Relaxed structures: SnSi3O8

One point defect at a time was put into SnSi3O8: O vacancy (site 2 of 4); Si interstitial. The perfect cell has 24 atoms. Its lattice was held, and the atoms relaxed.

A neutral O vacancy (site 2 of 4) in SnSi3O8 (C2), 24-atom cell, relaxed in PBEsol (VASP):
23
Lattice="0 7.181 0 -7.219 0 0.0257 3.5842 3.5905 7.2252" pbc="T T T"
Si -3.606 5.733 0.072
O -1.372 2.859 0.437
O -4.571 6.795 0.812
O -6.604 1.255 1.074
O -2.706 4.984 1.197
Si -2.147 3.542 1.688
Si -5.775 7.245 1.796
O 0.416 6.001 2.002
O -3.405 2.59 2.093
O -1.222 3.705 3.032
O -5.21 7.705 3.265
Sn 0.099 5.008 3.63
Sn -3.648 8.786 3.742
O -2.051 7.713 4.068
O 1.809 4.267 4.203
O -0.449 5.958 5.227
O -3.794 9.789 5.414
Si -1.574 7.103 5.509
Si 2.277 3.745 5.7
O -2.887 6.42 6.189
O 0.955 10.21 6.348
O -0.904 8.248 6.455
Si 3.339 5.46 7.034

A neutral Si interstitial in SnSi3O8 (C2), 24-atom cell, relaxed in PBEsol (VASP):
25
Lattice="0 7.181 0 -7.219 0 0.0257 3.5842 3.5905 7.2252" pbc="T T T"
Si -0.102 2.256 0.036
O -4.96 6.638 0.457
O -1.135 3.221 0.818
O 0.349 1.091 1.062
O -2.979 5.101 1.188
Si -6.166 6.88 1.552
O -0.09 5.711 1.708
Si -2.226 3.826 1.81
O -3.391 2.792 2.35
Sn -3.227 7.413 2.868
O -5.595 6.92 3.111
O -1.638 3.994 3.392
Sn 0.045 5.454 3.717
Si -2.739 2.606 3.962
O 1.349 4.012 3.969
O -1.621 6.715 4.147
O -3.785 2.999 5.151
Si 2.076 3.88 5.405
O -0.062 5.735 5.755
Si -1.207 6.888 5.754
O 2.691 5.278 5.972
O -0.575 8.367 6.016
O 1.103 10.358 6.51
O -2.458 6.703 6.77
Si -0.069 9.431 7.122
